Relaxed structures: VAg5

Hydrostatic pressure was applied to VAg5. The atoms and the lattice relaxed at each pressure.

VAg5 (P2/m), spin-polarized, relaxed in PBEsol (VASP):
{"group": "P2/m", "cell": {"a": 4.112, "b": 3.974, "c": 6.392, "beta": 108.76}, "sites": [["Ag", "1e", 0.5, 0.5, 0], ["Ag", "2m", 0.3359, 0, 0.6697], ["Ag", "2n", 0.1642, 0.5, 0.331], ["V", "1a", 0, 0, 0]]}

VAg5 (P2/m), at 1.5 GPa, spin-polarized, relaxed in r2SCAN (VASP):
{"group": "P2/m", "cell": {"a": 4.138, "b": 4.047, "c": 6.42, "beta": 108.79}, "sites": [["Ag", "1e", 0.5, 0.5, 0], ["Ag", "2m", 0.3337, 0, 0.6691], ["Ag", "2n", 0.1676, 0.5, 0.332], ["V", "1a", 0, 0, 0]]}

VAg5 (P2/m), at 1.5 GPa, spin-polarized, relaxed in PBEsol (VASP):
{"group": "P2/m", "cell": {"a": 4.095, "b": 3.958, "c": 6.367, "beta": 108.75}, "sites": [["Ag", "1e", 0.5, 0.5, 0], ["Ag", "2m", 0.3359, 0, 0.6697], ["Ag", "2n", 0.1643, 0.5, 0.331], ["V", "1a", 0, 0, 0]]}

VAg5 (P2/m), at 3 GPa, spin-polarized, relaxed in r2SCAN (VASP):
{"group": "P2/m", "cell": {"a": 4.12, "b": 4.029, "c": 6.394, "beta": 108.77}, "sites": [["Ag", "1e", 0.5, 0.5, 0], ["Ag", "2m", 0.3337, 0, 0.6691], ["Ag", "2n", 0.1675, 0.5, 0.332], ["V", "1a", 0, 0, 0]]}

VAg5 (P2/m), at 3 GPa, spin-polarized, relaxed in PBEsol (VASP):
{"group": "P2/m", "cell": {"a": 4.075, "b": 3.945, "c": 6.343, "beta": 108.73}, "sites": [["Ag", "1e", 0.5, 0.5, 0], ["Ag", "2m", 0.3339, 0, 0.6697], ["Ag", "2n", 0.1666, 0.5, 0.331], ["V", "1a", 0, 0, 0]]}

VAg5 (P2/m), at 6 GPa, spin-polarized, relaxed in r2SCAN (VASP):
{"group": "P2/m", "cell": {"a": 4.084, "b": 3.996, "c": 6.35, "beta": 108.72}, "sites": [["Ag", "1e", 0.5, 0.5, 0], ["Ag", "2m", 0.3338, 0, 0.6691], ["Ag", "2n", 0.1673, 0.5, 0.332], ["V", "1a", 0, 0, 0]]}

VAg5 (P2/m), at 6 GPa, spin-polarized, relaxed in PBEsol (VASP):
{"group": "P2/m", "cell": {"a": 4.044, "b": 3.919, "c": 6.299, "beta": 108.72}, "sites": [["Ag", "1e", 0.5, 0.5, 0], ["Ag", "2m", 0.3358, 0, 0.6698], ["Ag", "2n", 0.1645, 0.5, 0.3311], ["V", "1a", 0, 0, 0]]}
